Relaxed structures: HfTiN2

Superlattices of HfTiN2 and HfCrN2 were built with (0001) interfaces. Each has n planes of Ti and then n of Cr, and n was varied. Each stands free: its atoms and lattice relaxed, so the two kinds of layer share one in-plane lattice. The two pure crystals are given unstrained, in the same structure.

Hf2TiCrN4 (P-3m1), 2 + 2 superlattice, spin-polarized, relaxed in PBE (VASP):
{"group": "P-3m1", "cell": {"a": 3.065, "c": 21.381}, "sites": [["Cr", "2c", 0, 0, 0.123], ["Hf", "1a", 0, 0, 0], ["Hf", "1b", 0, 0, 0.5], ["Hf", "2c", 0, 0, 0.2458], ["N", "2d", "1/3", "2/3", 0.181], ["N", "2d", "1/3", "2/3", 0.4341], ["N", "2d", "1/3", "2/3", 0.6871], ["N", "2d", "1/3", "2/3", 0.934], ["Ti", "2c", 0, 0, 0.3731]]}
